Relaxed structures: TaHfW2N4

The Hf and W atoms of TaHfW2N4 were arranged in different patterns on the sites that they share. All patterns used one cell of 16 atoms with 6 of these sites, and the atoms and the lattice relaxed.

TaHfW2N4 (Pmm2), Pmm2 order with 44% unlike pairs, relaxed in r2SCAN (VASP):
{"group": "Pmm2", "cell": {"a": 2.935, "b": 5.757, "c": 5.063}, "sites": [["Hf", "1c", 0.5, 0, 0.8339], ["N", "2g", 0, 0.2568, 0.6619], ["N", "2h", 0.5, 0.2537, 0.1706], ["Ta", "1d", 0.5, 0.5, 0.8333], ["W", "1a", 0, 0, 0.3328], ["W", "1b", 0, 0.5, 0.3349]]}

TaHfW2N4 (Pmm2), Pmm2 order with 44% unlike pairs, relaxed in PBEsol (VASP):
{"group": "Pmm2", "cell": {"a": 2.918, "b": 5.725, "c": 5.044}, "sites": [["Hf", "1c", 0.5, 0, 0.8338], ["N", "2g", 0, 0.2567, 0.6608], ["N", "2h", 0.5, 0.2535, 0.1712], ["Ta", "1d", 0.5, 0.5, 0.8333], ["W", "1a", 0, 0, 0.3337], ["W", "1b", 0, 0.5, 0.3351]]}

TaHfW2N4 (Pmm2), Pmm2 order with 44% unlike pairs, relaxed in LDA (SIESTA):
{"group": "Pmm2", "cell": {"a": 2.898, "b": 5.686, "c": 5.011}, "sites": [["Hf", "1c", 0.5, 0, 0.8337], ["N", "2g", 0, 0.2572, 0.661], ["N", "2h", 0.5, 0.2537, 0.171], ["Ta", "1d", 0.5, 0.5, 0.8333], ["W", "1a", 0, 0, 0.3338], ["W", "1b", 0, 0.5, 0.335]]}

TaHfW2N4 (Pmm2), Pmm2 order with 67% unlike pairs, relaxed in r2SCAN (VASP):
{"group": "Pmm2", "cell": {"a": 2.939, "b": 5.752, "c": 5.06}, "sites": [["Hf", "1a", 0, 0, 0.3342], ["N", "2g", 0, 0.2538, 0.669], ["N", "2h", 0.5, 0.2569, 0.1651], ["Ta", "1d", 0.5, 0.5, 0.8353], ["W", "1b", 0, 0.5, 0.3317], ["W", "1c", 0.5, 0, 0.8306]]}

TaHfW2N4 (Pmm2), Pmm2 order with 67% unlike pairs, relaxed in PBEsol (VASP):
{"group": "Pmm2", "cell": {"a": 2.921, "b": 5.721, "c": 5.039}, "sites": [["Hf", "1a", 0, 0, 0.3342], ["N", "2g", 0, 0.2533, 0.6689], ["N", "2h", 0.5, 0.257, 0.1646], ["Ta", "1d", 0.5, 0.5, 0.8349], ["W", "1b", 0, 0.5, 0.3321], ["W", "1c", 0.5, 0, 0.8317]]}

TaHfW2N4 (Pmm2), Pmm2 order with 67% unlike pairs, relaxed in LDA (SIESTA):
{"group": "Pmm2", "cell": {"a": 2.902, "b": 5.683, "c": 5.006}, "sites": [["Hf", "1a", 0, 0, 0.3343], ["N", "2g", 0, 0.2536, 0.6693], ["N", "2h", 0.5, 0.2573, 0.164], ["Ta", "1d", 0.5, 0.5, 0.8348], ["W", "1b", 0, 0.5, 0.3322], ["W", "1c", 0.5, 0, 0.8319]]}

TaHfW2N4 (Cm), relaxed in PBEsol (VASP):
{"group": "Cm", "cell": {"a": 10.098, "b": 5.833, "c": 7.629, "beta": 131.41}, "sites": [["Hf", "2a", 0.166, 0, 0.9985], ["Hf", "2a", 0.4165, 0, 0.5009], ["N", "2a", 0.207, 0, 0.7451], ["N", "2a", 0.215, 0.5, 0.7621], ["N", "2a", 0.4583, 0.5, 0.2492], ["N", "2a", 0.4597, 0, 0.2453], ["N", "4b", 0.206, 0.2541, 0.2476], ["N", "4b", 0.4574, 0.249, 0.7524], ["Ta", "4b", 0.1673, 0.2487, 0.4997], ["W", "2a", 0.1654, 0.5, 0.9996], ["W", "2a", 0.4163, 0.5, 0.4994], ["W", "4b", 0.4173, 0.25, 0.0003]]}

TaHfW2N4 (Cm), relaxed in LDA (SIESTA):
{"group": "Cm", "cell": {"a": 10.032, "b": 5.794, "c": 7.578, "beta": 131.42}, "sites": [["Hf", "2a", 0.1662, 0, 0.9988], ["Hf", "2a", 0.4164, 0, 0.5006], ["N", "2a", 0.2071, 0, 0.7448], ["N", "2a", 0.215, 0.5, 0.7616], ["N", "2a", 0.4585, 0.5, 0.2495], ["N", "2a", 0.4602, 0, 0.2457], ["N", "4b", 0.2059, 0.2545, 0.2478], ["N", "4b", 0.4571, 0.249, 0.7522], ["Ta", "4b", 0.1672, 0.2488, 0.4997], ["W", "2a", 0.1652, 0.5, 0.9992], ["W", "2a", 0.4165, 0.5, 0.4999], ["W", "4b", 0.4173, 0.2501, 0.0003]]}

TaHfW2N4 (Pmm2), Pmm2 order with 22% unlike pairs, relaxed in r2SCAN (VASP):
{"group": "Pmm2", "cell": {"a": 2.925, "b": 5.779, "c": 5.068}, "sites": [["Hf", "1b", 0, 0.5, 0.3336], ["N", "2g", 0, 0.2414, 0.669], ["N", "2h", 0.5, 0.2375, 0.164], ["Ta", "1d", 0.5, 0.5, 0.8328], ["W", "1a", 0, 0, 0.3356], ["W", "1c", 0.5, 0, 0.8321]]}

TaHfW2N4 (Pmm2), Pmm2 order with 22% unlike pairs, relaxed in PBEsol (VASP):
{"group": "Pmm2", "cell": {"a": 2.91, "b": 5.748, "c": 5.043}, "sites": [["Hf", "1b", 0, 0.5, 0.3335], ["N", "2g", 0, 0.2416, 0.6692], ["N", "2h", 0.5, 0.2376, 0.1637], ["Ta", "1d", 0.5, 0.5, 0.8333], ["W", "1a", 0, 0, 0.3351], ["W", "1c", 0.5, 0, 0.8325]]}

TaHfW2N4 (Pmm2), Pmm2 order with 22% unlike pairs, relaxed in LDA (SIESTA):
{"group": "Pmm2", "cell": {"a": 2.891, "b": 5.708, "c": 5.011}, "sites": [["Hf", "1b", 0, 0.5, 0.3334], ["N", "2g", 0, 0.2421, 0.6696], ["N", "2h", 0.5, 0.2377, 0.1633], ["Ta", "1d", 0.5, 0.5, 0.8334], ["W", "1a", 0, 0, 0.3351], ["W", "1c", 0.5, 0, 0.8324]]}
